Relaxed structures: LiBi8InTe14

A uniaxial stress strained LiBi8InTe14 along [010]. Positive strain is tensile. Indices refer to the conventional cell of the ordered crystal (P2/m). On the hexagonal axes of the simpler crystal in which Li and In aren't told apart, [010] is of the type <11-20>. The atoms and the rest of the lattice relaxed, so that the only stress is the imposed one.

LiBi8InTe14 (P2/m), -1.5% uniaxial strain along [010], relaxed in PBE+D3(BJ) (VASP):
{"group": "P2/m", "cell": {"a": 7.558, "b": 4.31, "c": 23.619, "beta": 90.48}, "sites": [["Bi", "2m", 0.3337, 0, 0.8485], ["Bi", "2m", 0.3342, 0, 0.5864], ["Bi", "2n", 0.1654, 0.5, 0.1597], ["Bi", "2n", 0.1673, 0.5, 0.4132], ["In", "1e", 0.5, 0.5, 0], ["Li", "1a", 0, 0, 0], ["Te", "1c", 0, 0, 0.5], ["Te", "1h", 0.5, 0.5, 0.5], ["Te", "2m", 0.0079, 0, 0.7694], ["Te", "2m", 0.3243, 0, 0.0686], ["Te", "2m", 0.3334, 0, 0.3385], ["Te", "2n", 0.1647, 0.5, 0.9324], ["Te", "2n", 0.1677, 0.5, 0.6609], ["Te", "2n", 0.4985, 0.5, 0.771]]}

LiBi8InTe14 (P2/m), -3% uniaxial strain along [010], relaxed in PBE+D3(BJ) (VASP):
{"group": "P2/m", "cell": {"a": 7.584, "b": 4.244, "c": 23.762, "beta": 90.99}, "sites": [["Bi", "2m", 0.3334, 0, 0.8486], ["Bi", "2m", 0.3338, 0, 0.5863], ["Bi", "2n", 0.1658, 0.5, 0.1597], ["Bi", "2n", 0.1676, 0.5, 0.4133], ["In", "1e", 0.5, 0.5, 0], ["Li", "1a", 0, 0, 0], ["Te", "1c", 0, 0, 0.5], ["Te", "1h", 0.5, 0.5, 0.5], ["Te", "2m", 0.0077, 0, 0.7693], ["Te", "2m", 0.3248, 0, 0.0686], ["Te", "2m", 0.3337, 0, 0.3385], ["Te", "2n", 0.1643, 0.5, 0.9324], ["Te", "2n", 0.1674, 0.5, 0.6609], ["Te", "2n", 0.4981, 0.5, 0.771]]}

LiBi8InTe14 (P2/m), -4.5% uniaxial strain along [010], relaxed in PBE+D3(BJ) (VASP):
{"group": "P2/m", "cell": {"a": 7.617, "b": 4.179, "c": 23.886, "beta": 91.51}, "sites": [["Bi", "2m", 0.3318, 0, 0.8484], ["Bi", "2m", 0.3332, 0, 0.5863], ["Bi", "2n", 0.1668, 0.5, 0.1595], ["Bi", "2n", 0.1678, 0.5, 0.4132], ["In", "1e", 0.5, 0.5, 0], ["Li", "1a", 0, 0, 0], ["Te", "1c", 0, 0, 0.5], ["Te", "1h", 0.5, 0.5, 0.5], ["Te", "2m", 0.0065, 0, 0.7689], ["Te", "2m", 0.3258, 0, 0.0688], ["Te", "2m", 0.3344, 0, 0.3385], ["Te", "2n", 0.1629, 0.5, 0.9323], ["Te", "2n", 0.167, 0.5, 0.661], ["Te", "2n", 0.4977, 0.5, 0.7709]]}

LiBi8InTe14 (P2/m), -4.5% uniaxial strain along [010], other dimensions held, relaxed in PBE+D3(BJ) (VASP):
{"group": "P2/m", "cell": {"a": 7.532, "b": 4.179, "c": 23.473, "beta": 90.01}, "sites": [["Bi", "2m", 0.3315, 0, 0.4132], ["Bi", "2m", 0.3326, 0, 0.1517], ["Bi", "2n", 0.1642, 0.5, 0.8401], ["Bi", "2n", 0.1702, 0.5, 0.5875], ["In", "1e", 0.5, 0.5, 0], ["Li", "1a", 0, 0, 0], ["Te", "1c", 0, 0, 0.5], ["Te", "1h", 0.5, 0.5, 0.5], ["Te", "2m", 0.0111, 0, 0.2328], ["Te", "2m", 0.3263, 0, 0.9308], ["Te", "2m", 0.3404, 0, 0.6634], ["Te", "2n", 0.1582, 0.5, 0.0669], ["Te", "2n", 0.1614, 0.5, 0.3373], ["Te", "2n", 0.4993, 0.5, 0.7698]]}
